Relaxed structures: CsRbBr2F2

In CsRbBr2F2, a fraction x of the Cs atoms was replaced by K. Every composition used one cell of 12 atoms with 2 of these sites, and the atoms and the lattice relaxed.

CsRbBr2F2 (I4mm), relaxed in r2SCAN+D4 (our DFT code):
{"group": "I4mm", "cell": {"a": 4.155, "c": 19.869}, "sites": [["Br", "2a", 0, 0, 0.6113], ["Br", "2a", 0, 0, 0.7312], ["Cs", "2a", 0, 0, 0.9981], ["F", "2a", 0, 0, 0.4773], ["F", "2a", 0, 0, 0.8501], ["Rb", "2a", 0, 0, 0.3406]]}

CsKRb2Br4F4 (Amm2), relaxed in PBEsol (our DFT code):
{"group": "Amm2", "cell": {"a": 5.754, "b": 5.756, "c": 19.376}, "sites": [["Br", "2a", 0, 0, 0.6089], ["Br", "2a", 0, 0, 0.732], ["Br", "2b", 0.5, 0, 0.1054], ["Br", "2b", 0.5, 0, 0.2286], ["Cs", "2b", 0.5, 0, 0.4992], ["F", "2a", 0, 0, 0.4831], ["F", "2a", 0, 0, 0.8592], ["F", "2b", 0.5, 0, 0.3509], ["F", "2b", 0.5, 0, 0.9783], ["K", "2a", 0, 0, 0.9928], ["Rb", "2a", 0, 0, 0.3404], ["Rb", "2b", 0.5, 0, 0.8385]]}

CsKRb2Br4F4 (Amm2), relaxed in r2SCAN+D4 (our DFT code):
{"group": "Amm2", "cell": {"a": 5.738, "b": 5.739, "c": 19.667}, "sites": [["Br", "2a", 0, 0, 0.6105], ["Br", "2a", 0, 0, 0.7313], ["Br", "2b", 0.5, 0, 0.1066], ["Br", "2b", 0.5, 0, 0.2275], ["Cs", "2b", 0.5, 0, 0.4973], ["F", "2a", 0, 0, 0.4833], ["F", "2a", 0, 0, 0.8599], ["F", "2b", 0.5, 0, 0.3497], ["F", "2b", 0.5, 0, 0.9777], ["K", "2a", 0, 0, 0.992], ["Rb", "2a", 0, 0, 0.3421], ["Rb", "2b", 0.5, 0, 0.8396]]}

CsKRb2Br4F4 (Amm2), relaxed in LDA (CP2K):
{"group": "Amm2", "cell": {"a": 5.598, "b": 5.601, "c": 19.199}, "sites": [["Br", "2a", 0, 0, 0.6082], ["Br", "2a", 0, 0, 0.7335], ["Br", "2b", 0.5, 0, 0.1042], ["Br", "2b", 0.5, 0, 0.2294], ["Cs", "2b", 0.5, 0, 0.4981], ["F", "2a", 0, 0, 0.4825], ["F", "2a", 0, 0, 0.8606], ["F", "2b", 0.5, 0, 0.3514], ["F", "2b", 0.5, 0, 0.9772], ["K", "2a", 0, 0, 0.9927], ["Rb", "2a", 0, 0, 0.3411], ["Rb", "2b", 0.5, 0, 0.8387]]}

KRbBr2F2 (I4mm), relaxed in r2SCAN (our DFT code):
{"group": "I4mm", "cell": {"a": 3.947, "c": 19.537}, "sites": [["Br", "2a", 0, 0, 0.6054], ["Br", "2a", 0, 0, 0.7269], ["F", "2a", 0, 0, 0.4826], ["F", "2a", 0, 0, 0.8604], ["K", "2a", 0, 0, 0.9923], ["Rb", "2a", 0, 0, 0.341]]}

KRbBr2F2 (I4mm), relaxed in PBEsol (our DFT code):
{"group": "I4mm", "cell": {"a": 3.942, "c": 19.251}, "sites": [["Br", "2a", 0, 0, 0.605], ["Br", "2a", 0, 0, 0.7287], ["F", "2a", 0, 0, 0.4823], ["F", "2a", 0, 0, 0.8596], ["K", "2a", 0, 0, 0.9934], ["Rb", "2a", 0, 0, 0.3397]]}

KRbBr2F2 (I4mm), relaxed in r2SCAN+D4 (our DFT code):
{"group": "I4mm", "cell": {"a": 3.926, "c": 19.498}, "sites": [["Br", "2a", 0, 0, 0.6053], ["Br", "2a", 0, 0, 0.727], ["F", "2a", 0, 0, 0.4825], ["F", "2a", 0, 0, 0.8605], ["K", "2a", 0, 0, 0.9925], ["Rb", "2a", 0, 0, 0.3409]]}

KRbBr2F2 (I4mm), relaxed in LDA (CP2K):
{"group": "I4mm", "cell": {"a": 3.83, "c": 19.043}, "sites": [["Br", "2a", 0, 0, 0.6038], ["Br", "2a", 0, 0, 0.7298], ["F", "2a", 0, 0, 0.4811], ["F", "2a", 0, 0, 0.8606], ["K", "2a", 0, 0, 0.9933], ["Rb", "2a", 0, 0, 0.3401]]}
